Hexagonal SrHgBi from first principles

This crystal was modelled from SrAgBi (P63mc) by replacing Ag by Hg.

Method
The geometry is from PBEsol (our DFT code, 420 eV cutoff) under symmetry constraints. Single-point runs followed with TASK (VASP). Values from the machine-learned potential PET-MAD-S 1.6 follow a separate relaxation.

Computing times, on virtual CPUs of a shared Intel Xeon server
Method | k-points | One run
PBEsol (our DFT code) | 9×9×5 | 61 s on 1 CPU
r2SCAN (our DFT code) | 9×9×5 | 77 s on 1 CPU
TASK (VASP) | 9×9×5 | not given
sX-LDA (VASP) | 5×5×3 | not given
HSE06 (our DFT code) | 9×9×5 | 65 s on 12 CPUs
PET-MAD-S 1.6 | n/a | under 1 s on 1 CPU
One run is the wall time to compute the 6-atom cell from scratch, at fixed geometry with those k-points, plus any analysis of its bands, orbitals and charges, which differs between methods.

A machine-learned potential finds that this structure, once disturbed, distorts and gains at least 21 meV per atom. TASK is a meta-GGA for band gaps, whose exchange depends strongly on the kinetic energy density, with LDA correlation. The density of states is a broadened average over interpolated bands, and can be 20% or more from the value at the Fermi level itself.

Structure
data_SrHgBi
_symmetry_space_group_name_H-M 'P63mc'
_symmetry_Int_Tables_number 186
_cell_length_a 5.227
_cell_length_b 5.227
_cell_length_c 7.768
_cell_angle_alpha 90
_cell_angle_beta 90
_cell_angle_gamma 120
loop_
_atom_site_label
_atom_site_fract_x
_atom_site_fract_y
_atom_site_fract_z
Sr1 0 0 0.0026
Hg1 0.3333 0.6667 0.218
Bi1 0.6667 0.3333 0.2669

Properties
Property | Method and value
Formation energy (eV/atom) | PBEsol gives −0.572, PET-MAD-S 1.6 gives −0.641
Volume per atom (Å³) | PBEsol gives 30.64, PET-MAD-S 1.6 gives 32.62
Density of states within 0.4 eV of E_F (states/eV per atom) | PBEsol gives 0.48, TASK gives 0.42

It has no band gap in PBEsol.

Stability
At 0 K, PBEsol finds it unstable against strain. Local-orbital PBEsol in the program SIESTA and r2SCAN in our DFT code relax the crystal into a higher symmetry, or very nearly so.